Tetragonal CdZn3O4 from first principles

The starting structure is that of ZnO (Fm-3m), with 1/4 of the Zn replaced by Cd in one ordered arrangement.

How was it computed?
The DFT code relaxed the cell in PBEsol, with the DFT code's soft PAW datasets, plane waves to 420 eV, Gaussian smearing of 0.1 eV. A copy was also relaxed with the machine-learned potential MACE-MPA-0 and r2SCAN.

Computing times, on virtual CPUs of a shared Intel Xeon (Granite Rapids) server
Method | k-points | One run
PBEsol | 11×11×4 | 37 s on 1 CPU
r2SCAN | 11×11×4 | 36 s on 1 CPU
MACE-MPA-0 | n/a | under 1 s on 1 CPU
One run is the wall time to compute the 8-atom cell from scratch, at fixed geometry with those k-points, plus any analysis of its bands, orbitals and charges, which differs between methods.

A machine-learned potential finds that this structure, once disturbed, distorts and gains at least 141 meV per atom. The density of states is a broadened average over interpolated bands, and can be 20% or more from the value at the Fermi level itself. The orbitals' densities at the program's own Fermi level add up to more than the PBEsol density of states. Two such values in three are over 10% too low, and some by half.

Where are the atoms?
The crystal is tetragonal (P4/mmm). Its primitive cell in extended XYZ format, in Å:
8
Lattice="3.1283 0 0 0 3.1283 0 0 0 8.696" pbc="T T T"
O 0 0 6.379
O 1.564 1.564 4.348
O 0 0 2.317
O 1.564 1.564 0
Zn 1.564 1.564 6.412
Zn 0 0 4.348
Zn 1.564 1.564 2.284
Cd 0 0 0

What is known of its stability?
At 0 K, PBEsol finds no imaginary vibration at the zone centre, though MACE-MPA-0 finds it unstable, with imaginary vibration in a supercell of 32 atoms (down to 173i cm⁻¹).

What does the calculation predict?
Property | Method and value
Band gap (eV) | PBEsol gives 0.00, r2SCAN gives 0.50
Formation energy (eV/atom) | PBEsol gives −1.224, MACE-MPA-0 gives −1.304, r2SCAN gives −1.395
Volume per atom (Å³) | PBEsol gives 10.64, MACE-MPA-0 gives 11.16, r2SCAN gives 10.69
Bulk modulus (GPa) | MACE-MPA-0 gives 154
Density of states at E_F (states/eV per atom) | PBEsol gives 0.01
Highest phonon at Γ (cm⁻¹) | PBEsol gives 508, MACE-MPA-0 gives 495

It has no band gap in PBEsol.